Relaxed structures: Sn2SSe3

In a sheet of Sn2SSe3, every Sn atom was replaced by Ti, Ge, Zr or Hf. Each began in the structure of Sn2SSe3, and the atoms and the in-plane lattice relaxed within its symmetry.

A sheet of Sn2SSe3, relaxed in LDA (Quantum ESPRESSO):
6
Lattice="6.4534 0 0 0 3.7295 0 0 0 16.2172" pbc="T T F"
Se 2.155 0 6.507
S 5.372 1.865 6.669
Sn 6.442 0 8.101
Sn 3.239 1.865 8.106
Se 4.301 0 9.7
Se 1.078 1.865 9.689

A sheet of Ti2SSe3, relaxed in LDA (Quantum ESPRESSO):
6
Lattice="5.9073 0 0 0 3.3922 0 0 0 16.1321" pbc="T T F"
Se 1.961 0 6.509
S 4.922 1.696 6.701
Ti 5.888 0 8.038
Ti 2.975 1.696 8.052
Se 3.934 0 9.635
Se 0.996 1.696 9.618

A sheet of Ge2SSe3, relaxed in LDA (Quantum ESPRESSO):
6
Lattice="6.0694 0 0 0 3.4801 0 0 0 16.042" pbc="T T F"
Se 2.027 0 6.508
S 5.035 1.74 6.664
Ge 6.048 0 8.008
Ge 3.052 1.74 8.032
Se 4.065 0 9.544
Se 1.017 1.74 9.522

A sheet of Zr2SSe3, relaxed in LDA (Quantum ESPRESSO):
6
Lattice="6.3715 0 0 0 3.6816 0 0 0 16.2703" pbc="T T F"
Se 2.121 0 6.546
S 5.314 1.841 6.743
Zr 6.356 0 8.115
Zr 3.199 1.841 8.128
Se 4.239 0 9.725
Se 1.07 1.841 9.716

A sheet of Hf2SSe3, relaxed in LDA (Quantum ESPRESSO):
6
Lattice="6.314 0 0 0 3.6489 0 0 0 16.2583" pbc="T T F"
Se 2.102 0 6.548
S 5.266 1.824 6.744
Hf 6.299 0 8.113
Hf 3.171 1.824 8.121
Se 4.201 0 9.709
Se 1.06 1.824 9.701

A sheet of Zr2SSe3, held on the lattice of Sn2SSe3, relaxed in LDA (Quantum ESPRESSO):
6
Lattice="6.4533 0 0 0 3.7312 0 0 0 16.2172" pbc="T T F"
Se 2.149 0 6.536
S 5.383 1.866 6.734
Zr 6.437 0 8.081
Zr 3.241 1.866 8.094
Se 4.293 0 9.67
Se 1.084 1.866 9.659
